Au3Bi3Te5Se (Cm)

Au3Bi3Te5Se was derived from InBiTe2 (R3m) by replacing 16.7% of the Te by Se in an ordered pattern, then replacing In by Au.

The DFT code relaxed the cell in r2SCAN, with the DFT code's soft PAW datasets, plane waves to 500 eV, Gaussian smearing of 0.1 eV. A copy was also relaxed with the hybrid HSE06 and PBEsol.

Computing times, on virtual CPUs of a shared AMD EPYC server
Method | k-points | One run
r2SCAN | 6×6×4 | 3.2 min on 2 CPUs
PBEsol | 6×6×4 | 2.5 min on 2 CPUs
HSE06 | 6×6×4 | 2.2 min on 12 CPUs
HISS | 2×2×2 | 2.1 min on 1 CPU
One run is the wall time to compute the 12-atom cell from scratch, at fixed geometry with those k-points, plus any analysis of its bands, orbitals and charges, which differs between methods. Semilocal runs correct the energies, forces and stresses of HISS for a coarse k-mesh, and a single run's time leaves them out.

An atom moved by 0.9 Å as the cell relaxed, so its bonds may not be those that it was built with. The cell's proportions changed by 43% as it relaxed. A machine-learned potential finds that this structure, once disturbed, distorts and gains at least 13 meV per atom. Spin-orbit coupling is left out of the properties listed below, though the crystal holds Bi and Te.

data_Au3Bi3Te5Se
_symmetry_space_group_name_H-M 'Cm'
_symmetry_Int_Tables_number 8
_cell_length_a 8.268
_cell_length_b 12.874
_cell_length_c 7.706
_cell_angle_alpha 90
_cell_angle_beta 114.29
_cell_angle_gamma 90
loop_
_atom_site_label
_atom_site_fract_x
_atom_site_fract_y
_atom_site_fract_z
Au1 0.1292 0.3364 0.5417
Au2 0.9074 0 0.4052
Se1 0.3812 0 0.2219
Te1 0.4662 0.3098 0.2793
Te2 0.3849 0.1646 0.7476
Te3 0.833 0 0.7197
Bi1 0.169 0.1726 0.0052
Bi2 0.5885 0 0.0185

At 0 K, PBEsol finds no imaginary vibration at the zone centre.

Property | r2SCAN | HSE06 | PBEsol
Band gap (eV) | 0.29 | 0.54 | 0.00
Formation energy (eV/atom) | −0.112 | −0.124 | −0.069
Volume per atom (Å³) | 31.15 | 30.91 | 29.48
Bulk modulus (GPa) | 26 | n/a | 34
Harmonic-mean electron mass (m_e) | n/a | 0.157 | n/a

The hybrid HISS in a DFT program disagrees on the band gap, giving 0.80 eV.